Relaxed structures: MoCr2Si6

Films of MoCr2Si6 with (001) faces were cut to different thicknesses. Each has the bulk's composition, and bare surfaces. Indices refer to the conventional cell of the ordered crystal (C222). On the hexagonal axes of the simpler crystal in which Cr and Mo aren't told apart, (001) is of the type {0001}. The in-plane lattice was held at the bulk's, and all atoms relaxed.

The (001) surface of MoCr2Si6 (C222), 6.4 Å film, relaxed in PBE (GPAW) (doubtful):
9
Lattice="4.4902 -0.0002 0 -2.2245 3.9004 0 0 0 17.3665" pbc="T T F"
Si 0.019 1.327 6.441
Si 2.246 2.574 6.441
Cr 2.245 0 6.71
Si 3.406 0.63 8.683
Mo 1.133 1.95 8.683
Si -1.14 3.27 8.683
Cr -1.112 1.95 10.656
Si 1.143 0.674 10.926
Si 1.123 3.226 10.926

The (001) surface of MoCr2Si6 (C222), 12.9 Å film, relaxed in PBE (GPAW) (doubtful):
18
Lattice="4.4902 -0.0002 0 -2.2245 3.9004 0 0 0 23.8068" pbc="T T F"
Si 0.039 1.328 6.44
Si 2.226 2.572 6.44
Cr 2.245 0 6.706
Si 3.401 0.658 8.666
Mo 1.133 1.95 8.714
Si -1.135 3.242 8.666
Si 1.121 0.617 10.862
Cr -1.112 1.95 10.851
Si 1.144 3.284 10.862
Si -0.02 1.28 12.945
Si 2.285 2.621 12.945
Cr 2.245 0 12.956
Si 3.379 0.62 15.141
Mo 1.133 1.95 15.092
Si -1.113 3.28 15.141
Cr -1.112 1.95 17.101
Si 1.135 0.692 17.367
Si 1.131 3.208 17.367

The (001) surface of MoCr2Si6 (C222), 19.3 Å film, relaxed in PBE (GPAW) (doubtful):
27
Lattice="4.4902 -0.0002 0 -2.2245 3.9004 0 0 0 30.247" pbc="T T F"
Si 0.033 1.323 6.437
Si 2.232 2.577 6.437
Cr 2.245 0 6.713
Si 3.405 0.663 8.664
Mo 1.133 1.95 8.707
Si -1.139 3.238 8.664
Si 1.126 0.617 10.857
Cr -1.112 1.95 10.855
Si 1.14 3.284 10.857
Si -0.012 1.28 12.938
Si 2.278 2.62 12.938
Cr 2.245 0 12.973
Si 3.375 0.647 15.123
Mo 1.133 1.95 15.123
Si -1.11 3.253 15.123
Si 1.118 0.624 17.309
Cr -1.112 1.95 17.274
Si 1.148 3.277 17.309
Cr 2.245 0 19.392
Si -0.022 1.283 19.39
Si 2.288 2.617 19.39
Mo 1.133 1.95 21.54
Si 3.377 0.614 21.583
Si -1.111 3.286 21.583
Cr -1.112 1.95 23.534
Si 1.133 0.684 23.81
Si 1.133 3.216 23.81
